Relaxed structures: MnGa2O4

A uniaxial stress strained MnGa2O4 along [110]. Positive strain is tensile. Indices refer to the conventional cell of the ordered crystal (Fd-3m). The atoms and the rest of the lattice relaxed, so that the only stress is the imposed one.

MnGa2O4 (Fd-3m), -3% uniaxial strain along [110], spin-polarized, relaxed in PBEsol (VASP):
{"group": "Imma", "cell": {"a": 5.785, "b": 5.988, "c": 8.567}, "sites": [["Ga", "4a", 0, 0, 0], ["Ga", "4d", 0.25, 0.25, 0.75], ["Mn", "4e", 0, 0.25, 0.3692], ["O", "8h", 0, 0.0246, 0.7659], ["O", "8i", 0.2282, 0.25, 0.9856]]}

MnGa2O4 (Fd-3m), -1.5% uniaxial strain along [110], spin-polarized, relaxed in PBEsol (VASP):
{"group": "Imma", "cell": {"a": 5.875, "b": 5.976, "c": 8.502}, "sites": [["Ga", "4a", 0, 0, 0], ["Ga", "4d", 0.25, 0.25, 0.75], ["Mn", "4e", 0, 0.25, 0.372], ["O", "8h", 0, 0.0253, 0.7644], ["O", "8i", 0.2261, 0.25, 0.9863]]}

MnGa2O4 (Fd-3m), +1.5% uniaxial strain along [110], spin-polarized, relaxed in PBEsol (VASP):
{"group": "Imma", "cell": {"a": 5.954, "b": 6.053, "c": 8.364}, "sites": [["Ga", "4a", 0, 0, 0], ["Ga", "4d", 0.25, 0.25, 0.75], ["Mn", "4e", 0, 0.25, 0.372], ["O", "8h", 0, 0.0278, 0.7622], ["O", "8i", 0.2235, 0.25, 0.9885]]}

MnGa2O4 (Fd-3m), +3% uniaxial strain along [110], spin-polarized, relaxed in PBEsol (VASP):
{"group": "Imma", "cell": {"a": 5.944, "b": 6.143, "c": 8.293}, "sites": [["Ga", "4a", 0, 0, 0], ["Ga", "4d", 0.25, 0.25, 0.75], ["Mn", "4e", 0, 0.25, 0.3689], ["O", "8h", 0, 0.0296, 0.7614], ["O", "8i", 0.2231, 0.25, 0.99]]}

MnGa2O4 (Fd-3m), +3% uniaxial strain along [110], other dimensions held, spin-polarized, relaxed in PBEsol (VASP):
{"group": "Imma", "cell": {"a": 5.964, "b": 6.143, "c": 8.434}, "sites": [["Ga", "4a", 0, 0, 0], ["Ga", "4d", 0.25, 0.25, 0.75], ["Mn", "4e", 0, 0.25, 0.37], ["O", "8h", 0, 0.0286, 0.763], ["O", "8i", 0.2237, 0.25, 0.9884]]}
